Relaxed structures: CoSi2

In CoSi2, every Co atom was replaced by Ru or Pd. Each began in the structure of CoSi2, and the atoms and the lattice relaxed within its symmetry.

CoSi2 (I4/mcm), relaxed in TM (VASP):
{"group": "I4/mcm", "cell": {"a": 5.424, "c": 4.782}, "sites": [["Co", "4a", 0, 0, 0.25], ["Si", "8h", 0.1582, 0.3418, 0.5]]}

CoSi2 (I4/mcm), relaxed in HSEsol (our DFT code):
{"group": "I4/mcm", "cell": {"a": 5.385, "c": 4.75}, "sites": [["Co", "4a", 0, 0, 0.25], ["Si", "8h", 0.1602, 0.3398, 0.5]]}

RuSi2 (I4/mcm), unstable to distortion according to a learned potential, relaxed in r2SCAN (our DFT code):
{"group": "I4/mcm", "cell": {"a": 5.565, "c": 5.429}, "sites": [["Ru", "4a", 0, 0, 0.25], ["Si", "8h", 0.1516, 0.3484, 0.5]]}

RuSi2 (I4/mcm), unstable to distortion according to a learned potential, relaxed in PBEsol (our DFT code):
{"group": "I4/mcm", "cell": {"a": 5.559, "c": 5.382}, "sites": [["Ru", "4a", 0, 0, 0.25], ["Si", "8h", 0.1518, 0.3482, 0.5]]}

RuSi2 (I4/mcm), unstable to distortion according to a learned potential, relaxed in LDA (VASP):
{"group": "I4/mcm", "cell": {"a": 5.538, "c": 5.367}, "sites": [["Ru", "4a", 0, 0, 0.25], ["Si", "8h", 0.1519, 0.3481, 0.5]]}

RuSi2 (I4/mcm), unstable to distortion according to a learned potential, relaxed in TM (VASP):
{"group": "I4/mcm", "cell": {"a": 5.553, "c": 5.384}, "sites": [["Ru", "4a", 0, 0, 0.25], ["Si", "8h", 0.1512, 0.3488, 0.5]]}

RuSi2 (I4/mcm), unstable to distortion according to a learned potential, relaxed in HSE06 (our DFT code):
{"group": "I4/mcm", "cell": {"a": 5.535, "c": 5.4}, "sites": [["Ru", "4a", 0, 0, 0.25], ["Si", "8h", 0.152, 0.348, 0.5]]}

RuSi2 (I4/mcm), unstable to distortion according to a learned potential, relaxed in HSEsol (our DFT code):
{"group": "I4/mcm", "cell": {"a": 5.512, "c": 5.364}, "sites": [["Ru", "4a", 0, 0, 0.25], ["Si", "8h", 0.1526, 0.3474, 0.5]]}

PdSi2 (I4/mcm), relaxed in r2SCAN (our DFT code):
{"group": "I4/mcm", "cell": {"a": 5.761, "c": 5.387}, "sites": [["Pd", "4a", 0, 0, 0.25], ["Si", "8h", 0.1466, 0.3534, 0.5]]}

PdSi2 (I4/mcm), relaxed in LDA (VASP):
{"group": "I4/mcm", "cell": {"a": 5.728, "c": 5.303}, "sites": [["Pd", "4a", 0, 0, 0.25], ["Si", "8h", 0.147, 0.353, 0.5]]}

PdSi2 (I4/mcm), relaxed in TM (VASP):
{"group": "I4/mcm", "cell": {"a": 5.74, "c": 5.304}, "sites": [["Pd", "4a", 0, 0, 0.25], ["Si", "8h", 0.1462, 0.3538, 0.5]]}

PdSi2 (I4/mcm), relaxed in HSE06 (our DFT code):
{"group": "I4/mcm", "cell": {"a": 5.74, "c": 5.364}, "sites": [["Pd", "4a", 0, 0, 0.25], ["Si", "8h", 0.147, 0.353, 0.5]]}

PdSi2 (I4/mcm), relaxed in HSEsol (our DFT code):
{"group": "I4/mcm", "cell": {"a": 5.709, "c": 5.316}, "sites": [["Pd", "4a", 0, 0, 0.25], ["Si", "8h", 0.1473, 0.3527, 0.5]]}

PdSi2 (I4/mcm), held on the lattice of CoSi2, relaxed in r2SCAN (our DFT code):
{"group": "I4/mcm", "cell": {"a": 5.434, "c": 4.804}, "sites": [["Pd", "4a", 0, 0, 0.25], ["Si", "8h", 0.1439, 0.3561, 0.5]]}

PdSi2 (I4/mcm), held on the lattice of CoSi2, relaxed in PBEsol (our DFT code):
{"group": "I4/mcm", "cell": {"a": 5.432, "c": 4.807}, "sites": [["Pd", "4a", 0, 0, 0.25], ["Si", "8h", 0.1445, 0.3555, 0.5]]}

PdSi2 (I4/mcm), held on the lattice of CoSi2, relaxed in LDA (VASP):
{"group": "I4/mcm", "cell": {"a": 5.406, "c": 4.784}, "sites": [["Pd", "4a", 0, 0, 0.25], ["Si", "8h", 0.1444, 0.3556, 0.5]]}

PdSi2 (I4/mcm), held on the lattice of CoSi2, relaxed in TM (VASP):
{"group": "I4/mcm", "cell": {"a": 5.424, "c": 4.782}, "sites": [["Pd", "4a", 0, 0, 0.25], ["Si", "8h", 0.1441, 0.3559, 0.5]]}

PdSi2 (I4/mcm), held on the lattice of CoSi2, relaxed in HSE06 (our DFT code):
{"group": "I4/mcm", "cell": {"a": 5.414, "c": 4.782}, "sites": [["Pd", "4a", 0, 0, 0.25], ["Si", "8h", 0.1447, 0.3553, 0.5]]}

PdSi2 (I4/mcm), held on the lattice of CoSi2, relaxed in HSEsol (our DFT code):
{"group": "I4/mcm", "cell": {"a": 5.385, "c": 4.75}, "sites": [["Pd", "4a", 0, 0, 0.25], ["Si", "8h", 0.1449, 0.3551, 0.5]]}
